Relaxed structures: Sr2Ge

Films of Sr2Ge with (110) faces were cut to different thicknesses. Each has the bulk's composition, and bare surfaces. The in-plane lattice was held at the bulk's, and all atoms relaxed.

Sr2Ge (Pnma), relaxed in PBE (GPAW):
{"group": "Pnma", "cell": {"a": 8.191, "b": 5.196, "c": 9.666}, "sites": [["Ge", "4c", 0.2475, 0.75, 0.398], ["Sr", "4c", 0.0185, 0.25, 0.1735], ["Sr", "4c", 0.1507, 0.25, 0.5779]]}

The (110) surface of Sr2Ge (Pnma), 4.4 Å film, relaxed in PBE (GPAW):
12
Lattice="9.6999 0 0 0 9.6658 0 0 0 17.2258" pbc="T T F"
Sr 7.076 3.671 6.888
Sr 4.83 8.425 6.862
Sr 2.786 1.739 8.457
Sr 8.99 0.657 8.623
Ge 5.89 1.224 8.563
Sr 2.82 5.49 8.603
Ge 1.975 8.447 8.562
Ge 0.135 3.614 8.664
Ge 5.919 6.057 8.663
Sr 9.024 6.572 8.769
Sr 4.734 8.504 10.338
Sr 6.98 3.592 10.363

The (110) surface of Sr2Ge (Pnma), 6.6 Å film, relaxed in PBE (GPAW):
18
Lattice="9.6999 0 0 0 9.6658 0 0 0 19.4198" pbc="T T F"
Sr 6.217 8.463 7.135
Sr 7.177 3.441 7.247
Sr 9.66 0.568 7.879
Ge 0.862 3.556 7.986
Sr 3.178 5.767 8.158
Sr 3.457 1.572 8.615
Sr 9.302 6.429 8.716
Ge 6.242 5.873 8.961
Ge 6.583 1.031 9.4
Ge 1.769 8.635 10.02
Ge 2.11 3.793 10.459
Sr 8.75 3.237 10.704
Sr 4.895 8.094 10.805
Sr 5.174 3.899 11.262
Ge 7.489 6.109 11.433
Sr 8.392 9.098 11.541
Sr 1.175 6.225 12.173
Sr 2.135 1.203 12.285

The (110) surface of Sr2Ge (Pnma), 8.8 Å film, relaxed in PBE (GPAW):
24
Lattice="9.6999 0 0 0 9.6658 0 0 0 21.6138" pbc="T T F"
Sr 7.107 3.397 7.042
Sr 5.185 8.926 7.104
Sr 9.584 0.514 7.494
Sr 2.774 5.692 7.816
Ge 0.52 3.478 7.927
Ge 5.844 6.085 7.97
Sr 8.883 6.28 8.791
Ge 6.431 1.135 9.312
Ge 1.782 8.42 9.292
Sr 3.071 1.787 9.466
Sr 5.899 4.295 10.524
Sr 4.95 7.985 10.577
Sr 9.644 3.153 11.037
Sr 8.695 9.128 11.09
Sr 1.823 6.62 12.148
Ge 3.111 3.587 12.322
Ge 8.163 5.968 12.302
Sr 5.711 1.447 12.823
Ge 8.75 1.253 13.644
Ge 4.374 8.31 13.686
Sr 2.12 0.859 13.798
Sr 5.01 5.347 14.12
Sr 9.409 4.093 14.51
Sr 7.487 8.229 14.572
